Relaxed structures: Sb2AsS2

In Sb2AsS2, one S atom in 12 (3-fold site) was replaced by Ru or Pd. All runs used one cell of 30 atoms, in which the atoms and the lattice relaxed.

Sb2AsS2 (C2/m), relaxed in r2SCAN+rVV10:
{"group": "C2/m", "cell": {"a": 10.891, "b": 3.95, "c": 12.549, "beta": 114.57}, "sites": [["As", "4i", 0.1166, 0, 0.5116], ["S", "4i", 0.0334, 0.5, 0.7369], ["S", "4i", 0.1751, 0.5, 0.0746], ["Sb", "4i", 0.0899, 0, 0.8988], ["Sb", "4i", 0.2197, 0.5, 0.6699]]}

Ru substituting for S (3-fold site) in Sb2AsS2 (C2/m), 1 in 12, relaxed in r2SCAN+rVV10:
30
Lattice="5.5409 6.026 -0.0557 -5.5409 6.026 0.0557 5.465 0 10.8162" pbc="T T T"
Sb 1.609 3.961 1.049
S 4.037 4.119 0.968
S 4.037 7.933 0.968
Sb 1.609 8.091 1.049
Sb -3.855 6.026 1.06
S -1.409 6.026 1.419
S 1.589 6.026 2.936
S 1.73 2.115 2.959
S 1.73 9.937 2.959
Sb -1.414 4.127 3.494
Sb -1.414 7.925 3.494
Sb 3.957 6.026 3.74
As -1.679 6.026 5.374
As 3.634 4.017 5.522
As 6.964 6.026 5.53
As 3.634 8.035 5.522
As 1.193 3.968 5.596
As 1.193 8.084 5.596
Ru 3.906 6.026 6.903
Sb 6.838 4.047 7.339
Sb 1.345 6.026 7.317
Sb 6.838 8.005 7.339
S 3.739 2.051 7.983
S 3.739 10.001 7.983
Sb 4.108 4.317 9.055
Sb 4.108 7.735 9.055
S 7.156 6.026 9.94
S 1.727 4.169 10.039
Sb 9.598 6.026 10.02
S 1.727 7.883 10.039

Ru substituting for S (3-fold site) in Sb2AsS2 (C2/m), 1 in 12, relaxed in rVV10:
30
Lattice="5.6203 6.1491 -0.0557 -5.6203 6.1491 0.0557 5.5444 0 10.9332" pbc="T T T"
S 4.124 4.199 0.978
S 4.124 8.099 0.978
Sb 1.65 4.037 1.067
Sb -3.896 6.149 1.099
Sb 1.65 8.261 1.067
S -1.399 6.149 1.364
S 1.749 2.137 3.013
S 1.61 6.149 2.99
S 1.749 10.161 3.013
Sb -1.412 4.205 3.538
Sb -1.412 8.093 3.538
Sb 4.039 6.149 3.757
As -1.68 6.149 5.455
As 1.203 4.047 5.639
As 3.709 4.102 5.585
As 7.056 6.149 5.562
As 3.709 8.196 5.585
As 1.203 8.252 5.639
Ru 3.968 6.149 7.002
Sb 6.918 4.14 7.42
Sb 1.347 6.149 7.401
Sb 6.918 8.158 7.42
S 3.806 2.091 8.047
S 3.806 10.207 8.047
Sb 4.136 4.393 9.207
Sb 4.136 7.906 9.207
S 7.234 6.149 10.047
S 1.699 4.244 10.128
Sb 9.722 6.149 10.075
S 1.699 8.055 10.128

Pd substituting for S (3-fold site) in Sb2AsS2 (C2/m), 1 in 12, relaxed in r2SCAN+rVV10:
30
Lattice="5.4609 5.9057 -0.0616 -5.4609 5.9057 0.0616 5.3776 0 11.1785" pbc="T T T"
S 3.948 3.957 0.829
S -1.478 5.906 0.842
S 3.948 7.855 0.829
Sb 1.521 3.919 1.1
Sb 1.521 7.893 1.1
Sb -3.865 5.906 1.238
S 1.823 1.983 2.998
S 1.702 5.906 2.962
S 1.823 9.829 2.998
Sb 4.09 5.906 3.626
Sb -1.24 3.914 3.801
Sb -1.24 7.897 3.801
As 3.803 4.033 5.53
As 3.803 7.778 5.53
As -1.554 5.906 5.581
As 6.944 5.906 5.64
As 1.377 3.959 5.771
As 1.377 7.853 5.771
Sb 6.674 3.967 7.485
Sb 6.674 7.844 7.485
Sb 1.251 5.906 7.618
Pd 3.863 5.906 7.851
S 3.598 1.978 8.226
S 3.598 9.833 8.226
Sb 3.802 4.072 9.824
Sb 3.802 7.74 9.824
Sb 9.359 5.906 10.158
S 1.412 3.948 10.349
S 6.915 5.906 10.333
S 1.412 7.863 10.349

Pd substituting for S (3-fold site) in Sb2AsS2 (C2/m), 1 in 12, relaxed in rVV10:
30
Lattice="5.5255 6.042 -0.0513 -5.5255 6.042 0.0513 5.4641 0 11.3381" pbc="T T T"
S 4.023 4.047 0.853
S -1.468 6.042 0.865
S 4.023 8.037 0.853
Sb 1.553 4.009 1.135
Sb 1.553 8.075 1.135
Sb -3.905 6.042 1.261
S 1.714 6.042 3.027
S 1.823 2.027 3.063
S 1.823 10.057 3.063
Sb 4.164 6.042 3.664
Sb -1.243 4.008 3.822
Sb -1.243 8.076 3.822
As 3.887 4.124 5.606
As -1.544 6.042 5.647
As 3.887 7.96 5.606
As 7.024 6.042 5.727
As 1.402 4.047 5.839
As 1.402 8.037 5.839
Sb 6.755 4.057 7.609
Sb 6.755 8.027 7.609
Sb 1.261 6.042 7.715
Pd 3.929 6.042 7.979
S 3.676 2.023 8.328
S 3.676 10.061 8.328
Sb 3.862 4.154 9.978
Sb 3.862 7.93 9.978
Sb 9.476 6.042 10.264
S 1.422 4.045 10.489
S 6.989 6.042 10.478
S 1.422 8.039 10.489
